Hexagonal Hf4AuC2As from first principles

Hf4AuC2As was modelled from Ta4AuC2As (P-6m2) by replacing Ta by Hf.

Method
r2SCAN: meta-GGA DFT (our DFT code), gave the structure
PBEsol: plane-wave DFT (our DFT code), relaxed for itself

Computing times, on virtual CPUs of a shared AMD EPYC server
Method | k-points | One run
r2SCAN (our DFT code) | 13×13×3 | 88 s on 1 CPU
PBEsol (our DFT code) | 13×13×3 | 58 s on 1 CPU
SCAN (GPAW) | 13×13×3 | not given
r2SCAN-L (VASP) | 13×13×3 | not given
HSE06 (our DFT code) | 11×11×3 | 44 s on 8 CPUs
One run is the wall time to compute the 8-atom cell from scratch, at fixed geometry with those k-points, plus any analysis of its bands, orbitals and charges, which differs between methods.

The formation energy's elemental references include diamond-cubic C. The resistivity is only the part that phonons cause in a perfect, ordered crystal, by the Boltzmann equation with harmonic phonons and no thermal expansion. In tests, half of 74 compounds measured 1.1 to 2 times r2SCAN's value, or 1.2 to 2.1 times PBEsol's, in part from their defects. A quarter measured more, carbides often several times as much, and a few about a third less than was computed. Spin-orbit coupling is left out, and can matter with Au or Hf: in tests with Ta, W, Re, Ir and Pt, leaving it out put the resistivity 4 to 36% low. The mean over directions is the inverse of the mean conductivity, and is near a polycrystal's value.

Properties
Property | Method and value
Formation energy (eV/atom) | r2SCAN gives −0.967, PBEsol gives −0.888
Volume per atom (Å³) | r2SCAN gives 16.10, PBEsol gives 15.72
Resistivity from phonons at 300 K (mean over directions), in μΩ cm | r2SCAN gives 41.2, PBEsol gives 32.8
Bulk modulus (GPa) | PBEsol gives 177

It has no band gap in r2SCAN. It has none in HSE06 either.

Stability
At 0 K, r2SCAN finds no imaginary vibration in a supercell of 400 atoms.

Structure
The crystal is hexagonal (P-6m2). Its primitive cell in POSCAR format:
Hf4AuC2As
1.0
3.3674 0 0
-1.6837 2.9163 0
0 0 13.1179
C As Hf Au
2 1 4 1
Direct
0.6667 0.3333 0.2622
0.6667 0.3333 0.7378
0.3333 0.6667 0.5
0 0 0.3563
0 0 0.6437
0.3333 0.6667 0.165
0.3333 0.6667 0.835
0 0 0